Relaxed structures: RhPt2Cu5

One point defect at a time was put into RhPt2Cu5: Rh-on-Cu antisite (next to 6 Cu, 4 Pt and 2 Rh); Cu-on-Pt antisite. The perfect cell has 32 atoms. Its lattice was held, and the atoms relaxed.

RhPt2Cu5 (I4/mmm), relaxed in r2SCAN+D3(BJ):
{"group": "I4/mmm", "cell": {"a": 5.352, "c": 7.043}, "sites": [["Cu", "2b", 0, 0, 0.5], ["Cu", "8f", 0.25, 0.25, 0.25], ["Pt", "4c", 0, 0.5, 0], ["Rh", "2a", 0, 0, 0]]}

A neutral Rh-on-Cu antisite (next to 6 Cu, 4 Pt and 2 Rh) in RhPt2Cu5 (I4/mmm), 32-atom cell, relaxed in r2SCAN:
{"group": "C2/m", "cell": {"a": 16.106, "b": 7.61, "c": 7.61, "beta": 118.19}, "sites": [["Cu", "2a", 0, 0, 0], ["Cu", "2b", 0, 0.5, 0], ["Cu", "2c", 0, 0, 0.5], ["Cu", "4e", 0.25, 0.25, 0], ["Cu", "4f", 0.25, 0.25, 0.5], ["Cu", "4i", 0.1255, 0, 0.8753], ["Cu", "4i", 0.1265, 0.5, 0.3751], ["Cu", "4i", 0.2484, 0.5, 0.2507], ["Cu", "4i", 0.2494, 0, 0.2493], ["Cu", "8j", 0.0004, 0.25, 0.2519], ["Pt", "8j", 0.1246, 0.2501, 0.1234], ["Pt", "8j", 0.1274, 0.2457, 0.6277], ["Rh", "2d", 0, 0.5, 0.5], ["Rh", "4i", 0.125, 0.5, 0.8738], ["Rh", "4i", 0.1254, 0, 0.3735]]}

A neutral Rh-on-Cu antisite (next to 6 Cu, 4 Pt and 2 Rh) in RhPt2Cu5 (I4/mmm), 32-atom cell, relaxed in PBEsol:
{"group": "C2/m", "cell": {"a": 16.057, "b": 7.562, "c": 7.562, "beta": 118.1}, "sites": [["Cu", "2a", 0, 0, 0], ["Cu", "2b", 0, 0.5, 0], ["Cu", "2c", 0, 0, 0.5], ["Cu", "4e", 0.25, 0.25, 0], ["Cu", "4f", 0.25, 0.25, 0.5], ["Cu", "4i", 0.1255, 0, 0.8752], ["Cu", "4i", 0.1264, 0.5, 0.3751], ["Cu", "4i", 0.2485, 0.5, 0.2507], ["Cu", "4i", 0.2495, 0, 0.2493], ["Cu", "8j", 0.0003, 0.2502, 0.2519], ["Pt", "8j", 0.1246, 0.25, 0.1236], ["Pt", "8j", 0.1273, 0.246, 0.6275], ["Rh", "2d", 0, 0.5, 0.5], ["Rh", "4i", 0.125, 0.5, 0.874], ["Rh", "4i", 0.1253, 0, 0.3737]]}

A neutral Cu-on-Pt antisite in RhPt2Cu5 (I4/mmm), 32-atom cell, relaxed in r2SCAN:
{"group": "Fmmm", "cell": {"a": 10.762, "b": 10.762, "c": 14.195}, "sites": [["Cu", "4b", 0, 0, 0.5], ["Cu", "8c", 0, 0.25, 0.25], ["Cu", "8g", 0.2479, 0, 0.5], ["Cu", "32p", 0.1237, 0.1228, 0.3768], ["Cu", "32p", 0.1252, 0.1253, 0.125], ["Pt", "4a", 0, 0, 0], ["Pt", "8e", 0.25, 0.25, 0], ["Pt", "8f", 0.25, 0.25, 0.25], ["Pt", "8i", 0, 0, 0.2508], ["Rh", "8d", 0.25, 0, 0.25], ["Rh", "8h", 0, 0.247, 0.5]]}

A neutral Cu-on-Pt antisite in RhPt2Cu5 (I4/mmm), 32-atom cell, relaxed in PBEsol:
{"group": "Fmmm", "cell": {"a": 10.695, "b": 10.695, "c": 14.164}, "sites": [["Cu", "4b", 0, 0, 0.5], ["Cu", "8c", 0, 0.25, 0.25], ["Cu", "8g", 0.248, 0, 0.5], ["Cu", "32p", 0.1236, 0.1229, 0.3767], ["Cu", "32p", 0.1253, 0.1253, 0.125], ["Pt", "4a", 0, 0, 0], ["Pt", "8e", 0.25, 0.25, 0], ["Pt", "8f", 0.25, 0.25, 0.25], ["Pt", "8i", 0, 0, 0.2506], ["Rh", "8d", 0.25, 0, 0.25], ["Rh", "8h", 0, 0.2474, 0.5]]}

A neutral Cu-on-Pt antisite in RhPt2Cu5 (I4/mmm), 32-atom cell, relaxed in r2SCAN+D3(BJ):
{"group": "Fmmm", "cell": {"a": 10.703, "b": 10.703, "c": 14.085}, "sites": [["Cu", "4b", 0, 0, 0.5], ["Cu", "8c", 0, 0.25, 0.25], ["Cu", "8g", 0.2478, 0, 0.5], ["Cu", "32p", 0.1236, 0.1226, 0.3769], ["Cu", "32p", 0.1252, 0.1253, 0.1249], ["Pt", "4a", 0, 0, 0], ["Pt", "8e", 0.25, 0.25, 0], ["Pt", "8f", 0.25, 0.25, 0.25], ["Pt", "8i", 0, 0, 0.2507], ["Rh", "8d", 0.25, 0, 0.25], ["Rh", "8h", 0, 0.247, 0.5]]}
